Relaxed structures: Ti5Co4Pd

One point defect at a time was put into Ti5Co4Pd: Ti vacancy (site 3 of 3); Co vacancy (site 1 of 2). The perfect cell has 40 atoms. Its lattice was held, and the atoms relaxed.

Ti5Co4Pd (P4/mmm), spin-polarized, relaxed in PBEsol:
{"group": "P4/mmm", "cell": {"a": 2.889, "c": 15.767}, "sites": [["Co", "2h", 0.5, 0.5, 0.0954], ["Co", "2h", 0.5, 0.5, 0.2838], ["Pd", "1d", 0.5, 0.5, 0.5], ["Ti", "1a", 0, 0, 0], ["Ti", "2g", 0, 0, 0.1907], ["Ti", "2g", 0, 0, 0.3822]]}

A neutral Ti vacancy (site 3 of 3) in Ti5Co4Pd (P4/mmm), 40-atom cell, spin-polarized, relaxed in PBEsol:
{"group": "I4mm", "cell": {"a": 5.778, "c": 31.534}, "sites": [["Co", "8c", 0.2422, 0.2422, 0.6437], ["Co", "8c", 0.2475, 0.2475, 0.0494], ["Co", "8c", 0.2498, 0.2498, 0.8576], ["Co", "8c", 0.2499, 0.2499, 0.9522], ["Pd", "8c", 0.2437, 0.2437, 0.2462], ["Ti", "2a", 0, 0, 0.001], ["Ti", "2a", 0, 0, 0.1007], ["Ti", "2a", 0, 0, 0.3081], ["Ti", "2a", 0, 0, 0.4045], ["Ti", "2a", 0, 0, 0.5008], ["Ti", "2a", 0, 0, 0.5969], ["Ti", "2a", 0, 0, 0.6929], ["Ti", "2a", 0, 0, 0.8044], ["Ti", "2a", 0, 0, 0.9038], ["Ti", "4b", 0, 0.5, 0.0007], ["Ti", "4b", 0, 0.5, 0.0966], ["Ti", "4b", 0, 0.5, 0.1907], ["Ti", "4b", 0, 0.5, 0.3073], ["Ti", "4b", 0, 0.5, 0.4042]]}

A neutral Co vacancy (site 1 of 2) in Ti5Co4Pd (P4/mmm), 40-atom cell, spin-polarized, relaxed in PBEsol:
{"group": "I4mm", "cell": {"a": 5.778, "c": 31.534}, "sites": [["Co", "2a", 0, 0, 0.1079], ["Co", "2a", 0, 0, 0.201], ["Co", "2a", 0, 0, 0.3961], ["Co", "2a", 0, 0, 0.6108], ["Co", "2a", 0, 0, 0.706], ["Co", "2a", 0, 0, 0.797], ["Co", "2a", 0, 0, 0.8858], ["Co", "4b", 0, 0.5, 0.1085], ["Co", "4b", 0, 0.5, 0.2035], ["Co", "4b", 0, 0.5, 0.2977], ["Co", "4b", 0, 0.5, 0.391], ["Pd", "2a", 0, 0, 0.0021], ["Pd", "2a", 0, 0, 0.4957], ["Pd", "4b", 0, 0.5, 0.4995], ["Ti", "8c", 0.2439, 0.2439, 0.3438], ["Ti", "8c", 0.2445, 0.2445, 0.2516], ["Ti", "8c", 0.2448, 0.2448, 0.94], ["Ti", "8c", 0.2462, 0.2462, 0.5589], ["Ti", "8c", 0.2496, 0.2496, 0.6556]]}
